Relaxed structures from a DFT study of Nb on Ti's site in SrTiO3 (Pm-3m)

They can include metastable forms and reference structures, such as a clean host or a free molecule. Learned potentials proposed many of the starting structures, and made any amorphous part.

A periodic cell (NbO36Sr12Ti11, charge +1), relaxed in r2SCAN:
60
Lattice="3.9067 7.8133 3.9067 3.9067 3.9067 -7.8133 -3.9067 7.8133 -3.9067" pbc="T T T"
Ti 1.959 9.732 -9.76
O 0.005 9.768 -9.768
Nb 1.951 13.672 -9.767
Sr -0.002 7.811 -7.806
Sr 3.881 7.834 -7.837
O 1.955 9.766 -7.816
Sr -0.025 11.697 -7.783
Sr 3.929 11.695 -7.789
O 1.951 13.675 -7.803
Sr 3.93 15.644 -7.787
O -0.008 5.862 -5.856
Ti 1.91 5.855 -5.864
O 3.893 5.857 -5.868
O 1.954 7.811 -5.861
O 5.857 7.826 -5.862
Ti -1.959 9.762 -5.901
O -0.002 9.765 -5.863
Ti 1.949 9.765 -5.856
O 3.908 9.77 -5.86
O 1.952 11.722 -5.86
O 0.003 13.676 -5.857
O 3.907 13.673 -5.863
Ti 5.858 13.671 -5.859
O 1.959 15.626 -5.863
O 5.858 15.624 -5.859
Ti 1.956 13.676 -5.818
Sr 0.005 3.905 -3.908
O 1.954 5.861 -3.91
Sr 0.026 7.79 -3.931
Sr 3.877 7.833 -3.882
O -1.951 9.768 -3.92
O 1.953 9.767 -3.904
O 5.863 9.768 -3.912
Sr 0.021 11.741 -3.937
Sr 3.898 11.719 -3.905
O 1.953 13.673 -3.901
O 5.855 13.671 -3.908
O -0.001 1.954 -1.952
O 1.955 3.904 -1.956
O -0.002 5.855 -1.955
Ti 1.955 5.859 -1.957
O -1.947 7.802 -1.954
O 1.952 7.816 -1.953
O 3.913 9.763 -1.957
Ti 5.876 9.766 -1.971
O 1.955 11.72 -1.951
O 5.858 11.719 -1.956
O -0.005 13.673 -1.952
O 1.949 15.626 -1.952
O 0.012 9.772 -1.948
Ti 1.992 9.769 -1.949
Ti 1.934 13.673 -1.936
O 1.951 5.861 0.001
Sr 3.906 7.813 -0.007
O 1.956 9.768 0.001
O 5.86 9.766 -0.007
O 1.949 13.67 0.005
Ti 1.945 5.89 1.945
O 1.955 7.815 1.953
Sr 3.881 7.793 3.882

A periodic cell (NbO36Sr12Ti11, charge +1), relaxed in r2SCAN:
60
Lattice="3.9067 7.8133 3.9067 3.9067 3.9067 -7.8133 -3.9067 7.8133 -3.9067" pbc="T T T"
O 1.81 11.697 -9.672
O 1.966 5.938 -7.82
O 1.952 9.659 -7.821
Sr -0.023 11.693 -7.798
O 1.981 13.768 -7.814
O 2.093 3.894 -5.959
O -1.821 7.802 -5.96
O 2.086 11.711 -5.956
Ti 1.917 5.843 -5.879
O 3.899 5.992 -5.854
O 3.92 9.627 -5.877
Ti -1.957 9.748 -5.913
Ti 1.95 9.754 -5.868
O 0.004 9.884 -5.86
O 0.01 13.537 -5.883
O 3.917 13.79 -5.861
O 3.917 17.431 -5.872
O 1.834 7.803 -5.79
O 5.741 11.711 -5.779
Ti 1.958 13.666 -5.826
O 1.835 15.616 -5.78
O 1.965 2.037 -3.919
O 1.944 5.76 -3.916
O -1.948 5.942 -3.909
Sr 0.03 7.776 -3.943
Sr 3.887 7.819 -3.895
O -1.958 9.643 -3.927
O 5.867 9.66 -3.921
O 1.97 9.841 -3.911
Sr 0.027 11.731 -3.95
Sr 3.899 11.713 -3.918
O 1.951 13.571 -3.912
Sr 3.904 15.61 -3.907
O -1.802 11.715 -2.07
O -1.813 3.895 -2.049
Ti -1.942 5.819 -1.953
Ti 1.956 5.846 -1.97
O 0.002 5.985 -1.95
O 2.092 7.804 -2.038
O 0.017 9.601 -1.973
Nb -1.941 9.756 -1.964
Ti 2.003 9.755 -1.964
Ti 5.885 9.752 -1.984
O 3.919 9.883 -1.96
O 3.906 13.536 -1.964
O 0.005 13.797 -1.955
O 1.835 3.893 -1.871
O 1.826 11.707 -1.876
Ti 1.935 13.663 -1.942
Sr -0.021 3.913 -0.028
O 1.969 5.942 -0.008
Sr 0.025 7.784 0.011
Sr 3.909 7.802 -0.016
O 1.951 9.674 -0.006
Sr 0.03 11.726 0.017
Sr 3.916 11.708 -0.013
Ti 1.944 5.883 1.932
O 3.913 9.628 1.938
Ti 1.954 9.758 1.939
Sr 3.885 7.788 3.87

A periodic cell (NbO78Sr26Ti25, charge +1), relaxed in r2SCAN:
130
Lattice="11.72 3.9067 0 0 11.72 -3.9067 3.9067 0 11.72" pbc="T T T"
O 1.954 7.806 -1.95
O 5.86 7.814 -1.955
Ti 1.959 9.72 -1.951
O 3.907 9.767 -1.953
Ti 5.865 9.766 -1.954
O 7.814 9.771 -1.955
Ti 9.764 9.768 -1.959
O 1.955 11.709 -1.953
O 5.858 11.721 -1.954
O 9.77 11.721 -1.955
O 7.821 13.674 -1.955
Ti 9.782 13.671 -1.955
O 11.726 13.675 -1.954
O 1.954 1.953 -0.012
O 5.856 1.953 0
Sr 3.935 3.933 -0.027
Sr 7.809 3.905 -0.011
O 1.951 5.857 0
O 5.857 5.86 0.001
O 9.766 5.86 0.006
Sr 3.917 7.816 0.001
Sr 7.804 7.82 -0.004
Sr 11.689 7.844 -0.03
O 1.952 9.77 0.001
O 5.86 9.768 0.001
O 9.765 9.764 0
Sr 3.936 11.688 0.029
Sr 7.823 11.712 0.005
Sr 11.707 11.719 0
O 9.768 13.673 -0.001
Ti 5.906 1.951 1.947
Nb 1.954 1.953 1.954
O 3.918 1.953 1.955
O 1.949 3.918 1.951
O 5.859 3.906 1.954
O 9.768 3.906 1.952
Ti 1.944 5.905 1.953
O 3.898 5.86 1.953
Ti 5.841 5.862 1.954
O 7.804 5.858 1.954
Ti 9.72 5.858 1.959
O 11.709 5.858 1.952
O 1.949 7.821 1.951
O 5.857 7.812 1.954
O 9.769 7.81 1.954
Ti 1.95 9.78 1.959
O 3.905 9.768 1.955
Ti 5.863 9.762 1.958
O 7.812 9.761 1.955
Ti 9.762 9.766 1.955
O 11.718 9.765 1.953
O 5.859 11.718 1.951
O 9.766 11.718 1.956
O 7.811 13.672 1.95
Ti 9.763 13.67 1.957
O 11.719 13.676 1.953
O 1.95 1.952 3.918
O 5.861 1.952 3.9
Sr 3.932 3.935 3.934
Sr 7.815 3.908 3.918
Sr 11.688 3.877 3.937
O 1.952 5.859 3.904
O 5.856 5.858 3.906
O 9.769 5.859 3.907
Sr 3.909 7.821 3.912
Sr 7.805 7.815 3.913
Sr 11.692 7.841 3.937
O 5.861 9.767 3.908
O 9.767 9.763 3.908
Sr 3.907 11.708 3.908
Sr 7.817 11.713 3.899
Sr 11.712 11.726 3.913
O 9.763 13.674 3.907
O 13.671 13.676 3.907
Ti 5.862 1.949 5.842
O 3.906 1.952 5.856
O 5.857 3.904 5.856
O 9.768 3.905 5.861
O 13.671 3.912 5.86
O 3.907 5.859 5.859
Ti 5.863 5.862 5.861
O 7.813 5.86 5.858
Ti 9.764 5.859 5.863
O 11.721 5.859 5.861
Ti 13.673 5.864 5.909
O 5.859 7.812 5.862
O 9.767 7.812 5.859
O 13.674 7.812 5.859
O 3.905 9.766 5.86
Ti 5.859 9.762 5.86
O 7.813 9.767 5.862
Ti 9.766 9.765 5.86
O 11.72 9.764 5.859
Ti 13.674 9.769 5.859
O 5.859 11.719 5.862
O 9.763 11.72 5.86
O 13.673 11.72 5.857
Ti 9.764 13.675 5.857
O 11.717 13.673 5.861
Ti 13.668 13.671 5.858
O 5.855 1.951 7.805
Sr 3.907 3.917 7.813
Sr 7.817 3.911 7.802
Sr 11.712 3.902 7.825
O 5.861 5.857 7.814
O 9.767 5.86 7.814
O 13.676 5.86 7.822
Sr 3.902 7.805 7.807
Sr 7.819 7.805 7.809
Sr 11.715 7.818 7.821
O 5.86 9.767 7.816
O 9.766 9.768 7.813
O 13.672 9.765 7.811
Sr 7.841 11.691 7.784
Sr 11.727 11.717 7.805
O 13.675 13.675 7.813
Sr 15.599 15.594 7.783
Ti 5.858 1.946 9.718
O 3.906 1.952 9.771
O 7.809 1.954 9.765
O 5.86 3.901 9.767
O 9.762 3.908 9.767
O 13.674 3.908 9.77
Ti 5.86 5.845 9.764
O 3.907 5.858 9.766
O 7.812 5.858 9.769
Ti 9.768 5.864 9.765
O 11.721 5.86 9.771
Ti 13.672 5.86 9.784
O 13.674 7.813 9.768

A periodic cell (NbO78Sr26Ti25, charge +1), relaxed in r2SCAN:
130
Lattice="11.72 3.9067 0 0 11.72 -3.9067 3.9067 0 11.72" pbc="T T T"
O 2.072 7.815 -2.037
Ti 1.973 9.716 -1.955
O 7.815 9.652 -1.966
Ti 5.874 9.773 -1.956
Ti 9.77 9.77 -1.964
O 5.987 11.723 -2.021
O 11.721 13.551 -1.964
Ti 9.796 13.673 -1.96
O 7.817 13.799 -1.952
O 5.748 7.817 -1.897
O 3.906 9.895 -1.948
O 11.723 9.882 -1.948
O 1.814 11.712 -1.867
O 9.651 11.722 -1.894
O 1.95 1.866 -0.015
O 5.865 2.018 0
Sr 3.935 3.929 -0.036
Sr 7.814 3.908 -0.01
O 5.857 5.799 -0.002
O 1.964 5.943 -0.004
O 9.774 5.932 -0.003
Sr 3.914 7.817 -0.003
Sr 7.808 7.82 -0.004
Sr 11.691 7.838 -0.027
O 1.947 9.685 -0.004
O 9.762 9.701 -0.004
O 5.871 9.833 -0.003
Sr 3.939 11.694 0.02
Sr 7.827 11.712 -0.002
Sr 11.717 11.718 -0.003
O 9.773 13.737 -0.005
O 3.919 1.811 1.949
Ti 5.912 1.954 1.936
O 2.1 3.917 1.86
O 9.897 3.91 1.883
O 7.814 5.734 1.945
O 5.985 7.813 1.887
O 11.725 9.636 1.941
O 3.909 9.652 1.941
O 2.065 11.72 1.868
O 9.886 11.718 1.89
O 7.816 13.56 1.946
Nb 1.956 1.952 1.95
O 5.733 3.906 2.016
Ti 1.937 5.908 1.951
Ti 5.832 5.86 1.955
Ti 9.718 5.858 1.965
O 3.91 5.989 1.956
O 11.713 6.007 1.952
O 1.834 7.813 2.03
O 9.64 7.812 2.015
Ti 1.952 9.79 1.951
Ti 5.865 9.759 1.958
Ti 9.76 9.76 1.951
O 7.817 9.887 1.958
O 5.751 11.72 2.021
Ti 9.765 13.665 1.951
O 11.722 13.787 1.959
O 5.859 1.885 3.904
O 1.959 2.045 3.914
Sr 3.928 3.933 3.93
Sr 7.815 3.906 3.911
Sr 11.694 3.883 3.937
O 1.951 5.776 3.9
O 9.767 5.797 3.901
O 5.867 5.93 3.904
Sr 3.907 7.824 3.91
Sr 7.804 7.816 3.914
Sr 11.693 7.84 3.935
O 5.856 9.696 3.905
O 9.779 9.827 3.903
Sr 3.907 11.712 3.905
Sr 7.821 11.71 3.895
Sr 11.709 11.729 3.914
O 9.761 13.614 3.904
O 13.683 13.75 3.902
Ti 5.859 1.946 5.83
O 5.966 3.906 5.788
O 9.868 7.813 5.798
O 5.966 11.724 5.777
O 13.774 11.72 5.783
Ti 9.762 13.68 5.849
O 3.908 2.058 5.863
O 9.663 3.907 5.914
O 3.91 5.759 5.851
O 11.724 5.753 5.851
Ti 5.867 5.858 5.86
Ti 9.77 5.855 5.866
Ti 13.674 5.872 5.91
O 7.816 5.963 5.861
O 5.763 7.816 5.93
O 13.573 7.811 5.936
O 7.815 9.669 5.853
Ti 5.861 9.76 5.862
Ti 9.769 9.766 5.858
Ti 13.676 9.772 5.854
O 3.908 9.871 5.862
O 11.724 9.865 5.861
O 9.671 11.722 5.915
O 11.722 13.574 5.851
Ti 13.668 13.675 5.853
O 5.87 2.032 7.808
Sr 3.912 3.913 7.806
Sr 7.82 3.907 7.799
Sr 11.715 3.909 7.823
O 5.855 5.787 7.811
O 13.668 5.781 7.812
O 9.775 5.921 7.81
Sr 3.908 7.804 7.805
Sr 7.827 7.804 7.802
Sr 11.718 7.821 7.82
O 9.76 9.709 7.811
O 13.684 9.84 7.808
O 5.867 9.854 7.813
Sr 7.843 11.692 7.781
Sr 11.734 11.718 7.799
O 13.671 13.607 7.809
Sr 15.609 15.597 7.785
Ti 5.862 1.937 9.71
O 9.873 3.908 9.707
O 13.787 7.815 9.689
O 3.91 1.849 9.756
O 7.813 2.062 9.77
O 5.753 3.908 9.843
O 13.572 3.91 9.834
Ti 5.865 5.835 9.764
O 7.816 5.751 9.755
Ti 9.773 5.87 9.766
Ti 13.68 5.863 9.791
O 11.723 5.973 9.768

A periodic cell (NbO36Sr12Ti11, charge +1), relaxed in HSE06:
60
Lattice="3.9067 7.8133 3.9067 3.9067 3.9067 -7.8133 -3.9067 7.8133 -3.9067" pbc="T T T"
O 1.952 7.814 -9.766
Ti 1.957 9.731 -9.761
O 0.002 9.77 -9.769
Sr -0.004 7.811 -7.808
O 1.956 9.767 -7.818
Sr -0.028 11.693 -7.782
Sr 3.93 11.696 -7.788
O 1.948 13.673 -7.81
O 1.953 3.906 -5.861
O -0.001 5.863 -5.856
Ti 1.911 5.854 -5.866
O 3.904 5.857 -5.865
O -1.957 7.812 -5.856
O 1.956 7.81 -5.861
O 5.856 7.818 -5.862
Ti -1.961 9.76 -5.902
O -0.003 9.765 -5.863
Ti 1.948 9.765 -5.857
O 3.91 9.769 -5.861
Ti 5.852 9.798 -5.865
O 1.951 11.723 -5.861
O 0.002 13.674 -5.857
O 3.907 13.671 -5.864
Ti 5.858 13.671 -5.86
O 1.957 15.627 -5.863
Ti 1.957 13.678 -5.817
O 1.953 1.953 -3.908
O 1.956 5.861 -3.91
Sr 0.03 7.788 -3.934
Sr 3.876 7.837 -3.878
O -1.951 9.766 -3.91
O 1.952 9.765 -3.905
O 5.864 9.766 -3.909
Sr 0.026 11.742 -3.936
Sr 3.9 11.72 -3.904
Sr 7.781 11.699 -3.936
O 1.953 13.673 -3.905
O 5.857 13.673 -3.909
O 1.957 3.904 -1.954
O -0.004 5.857 -1.955
Ti 1.954 5.859 -1.956
O -1.95 7.809 -1.955
O 1.95 7.816 -1.954
Nb -1.953 9.766 -1.952
O 0.004 9.769 -1.951
O 3.908 9.763 -1.957
Ti 5.874 9.766 -1.969
O 1.955 11.72 -1.953
O -0.002 13.672 -1.953
O -0.001 1.954 -1.95
Ti 1.993 9.771 -1.948
Ti 1.936 13.671 -1.937
Sr -0.028 3.929 -0.027
O 1.95 5.86 0.004
Sr 3.908 7.815 -0.006
O 1.955 9.766 0
Sr 0.026 11.736 0.027
Sr 3.91 11.716 -0.002
O 1.948 13.673 0.002
O 1.954 7.812 1.951

A periodic cell (NbO36Sr12Ti11, net moment 1 μB), relaxed in HSE06:
60
Lattice="3.9067 7.8133 3.9067 3.9067 3.9067 -7.8133 -3.9067 7.8133 -3.9067" pbc="T T T"
O 1.952 7.813 -9.765
Ti 1.957 9.734 -9.762
O 0 9.77 -9.768
O 1.955 9.766 -7.815
Sr -0.028 11.69 -7.782
Sr 3.932 11.695 -7.786
O 1.945 13.673 -7.808
Sr 3.934 15.645 -7.784
O 1.952 3.907 -5.859
O -0.001 5.863 -5.855
Ti 1.912 5.854 -5.867
O 3.903 5.857 -5.862
O 1.955 7.81 -5.859
O 5.855 7.82 -5.863
Ti -1.962 9.76 -5.899
O -0.003 9.765 -5.862
Ti 1.949 9.765 -5.859
O 3.908 9.769 -5.859
Ti 5.853 9.796 -5.864
O 1.95 11.722 -5.857
O 0.002 13.674 -5.858
O 3.905 13.671 -5.864
Ti 5.858 13.671 -5.86
O 1.957 15.627 -5.86
Ti 1.958 13.678 -5.82
O 1.954 1.954 -3.908
O 1.957 5.861 -3.91
Sr 0.028 7.785 -3.935
Sr 3.877 7.84 -3.877
O -1.948 9.766 -3.913
O 1.951 9.765 -3.905
O 5.864 9.768 -3.906
Sr 0.026 11.744 -3.936
Sr 3.902 11.72 -3.905
Sr 7.779 11.697 -3.938
O 1.953 13.672 -3.906
O 5.857 13.673 -3.906
Sr 3.903 15.624 -3.903
O 1.957 3.904 -1.957
O -0.002 5.857 -1.956
Ti 1.954 5.859 -1.955
O -1.949 7.808 -1.955
O 1.951 7.816 -1.956
Nb -1.953 9.766 -1.952
O 0.005 9.769 -1.954
O 3.908 9.763 -1.958
Ti 5.874 9.766 -1.968
O 1.956 11.719 -1.954
O -0.001 13.672 -1.954
O 1.95 15.625 -1.952
O 0 1.955 -1.95
Ti 1.992 9.771 -1.947
Ti 1.936 13.671 -1.938
Sr -0.029 3.93 -0.029
O 1.951 5.862 0.001
Sr 3.907 7.816 -0.005
O 1.955 9.766 -0.002
Sr 3.908 11.716 -0.001
O 1.949 13.672 -0.001
O 1.953 7.813 1.95

A periodic cell (NbO36Sr12Ti11, charge +1), relaxed in DD-RSH-CAM:
60
Lattice="3.9067 7.8133 3.9067 3.9067 3.9067 -7.8133 -3.9067 7.8133 -3.9067" pbc="T T T"
O 1.952 7.814 -9.766
Ti 1.959 9.732 -9.76
O 0.003 9.766 -9.768
Nb 1.951 13.671 -9.767
Sr -0.003 7.811 -7.807
Sr 3.881 7.835 -7.838
O 1.957 9.764 -7.817
Sr -0.027 11.697 -7.783
Sr 3.93 11.694 -7.788
O 1.952 13.674 -7.809
Sr 3.932 15.645 -7.786
O -0.002 5.863 -5.856
Ti 1.909 5.854 -5.865
O 3.9 5.857 -5.865
O 1.952 7.811 -5.86
O 5.857 7.82 -5.861
Ti -1.96 9.761 -5.902
O -0.002 9.766 -5.867
Ti 1.948 9.765 -5.857
O 3.91 9.772 -5.861
Ti 5.851 9.797 -5.868
O 1.95 11.722 -5.858
O 0.002 13.674 -5.855
O 3.907 13.672 -5.862
Ti 5.858 13.671 -5.86
O 1.957 15.627 -5.86
Ti 1.957 13.677 -5.817
Sr 0.005 3.905 -3.908
O 1.952 5.862 -3.91
Sr 0.028 7.79 -3.933
Sr 3.875 7.834 -3.881
O -1.951 9.767 -3.913
O 1.955 9.765 -3.905
O 5.864 9.77 -3.91
Sr 0.024 11.742 -3.938
Sr 3.898 11.72 -3.906
O 1.953 13.672 -3.905
O 5.855 13.671 -3.908
O -0.001 1.954 -1.953
O 1.956 3.904 -1.958
O -0.003 5.854 -1.953
Ti 1.955 5.859 -1.957
O -1.949 7.807 -1.954
O 1.954 7.816 -1.955
O 3.908 9.763 -1.957
Ti 5.876 9.766 -1.971
O 1.956 11.721 -1.953
O 5.857 11.719 -1.955
O -0.003 13.675 -1.952
O 1.95 15.626 -1.954
O 0.006 9.77 -1.95
Ti 1.994 9.77 -1.948
Ti 1.934 13.672 -1.935
O 1.949 5.862 0.003
Sr 3.906 7.813 -0.007
O 1.957 9.768 0.001
O 5.86 9.767 -0.002
O 1.948 13.669 0.002
O 1.955 7.812 1.953
Sr 3.88 7.793 3.881

A periodic cell (NbO36Sr12Ti11, net moment 1 μB), relaxed in DD-RSH-CAM:
60
Lattice="3.9067 7.8133 3.9067 3.9067 3.9067 -7.8133 -3.9067 7.8133 -3.9067" pbc="T T T"
O 1.952 7.814 -9.765
O 1.95 5.86 -7.811
O 1.955 9.761 -7.814
Sr -0.026 11.689 -7.783
Sr 3.929 11.694 -7.787
O 1.942 13.673 -7.806
Sr 3.931 15.645 -7.786
O 1.949 3.908 -5.856
O 0.004 5.863 -5.856
Ti 1.917 5.854 -5.866
O 3.903 5.857 -5.858
O 1.952 7.81 -5.856
O 5.855 7.821 -5.862
Ti -1.961 9.76 -5.893
O -0.001 9.765 -5.863
Ti 1.95 9.766 -5.861
O 3.907 9.771 -5.859
Ti 5.856 9.791 -5.861
O 1.948 11.722 -5.853
O 0 13.673 -5.856
O 3.904 13.671 -5.863
Ti 5.858 13.671 -5.861
O 1.954 15.628 -5.855
O 3.903 17.58 -5.86
Ti 1.957 13.678 -5.826
O 1.954 1.955 -3.903
O 1.956 5.862 -3.909
Sr 0.025 7.785 -3.935
Sr 3.881 7.841 -3.878
O -1.945 9.765 -3.915
O 1.953 9.763 -3.906
O 5.863 9.772 -3.9
Sr 0.023 11.745 -3.935
Sr 3.904 11.72 -3.906
Sr 7.782 11.696 -3.936
O 1.953 13.671 -3.91
Sr 3.904 15.624 -3.905
O 0.001 1.954 -1.951
O 1.959 3.905 -1.962
Ti -1.952 5.832 -1.951
O -0.001 5.855 -1.957
Ti 1.952 5.859 -1.953
O -1.95 7.806 -1.955
O 1.954 7.816 -1.959
Nb -1.953 9.766 -1.952
O 0.005 9.769 -1.958
O 3.904 9.763 -1.957
Ti 5.871 9.766 -1.965
O 1.958 11.719 -1.957
O 0.004 13.674 -1.955
O 1.952 15.625 -1.957
Ti 1.987 9.771 -1.948
Ti 1.94 13.671 -1.941
Sr -0.026 3.931 -0.028
O 1.952 5.866 0
Sr 3.906 7.815 -0.003
O 1.955 9.766 -0.004
Sr 3.906 11.716 0
O 1.949 13.668 -0.006
O 1.953 7.813 1.95
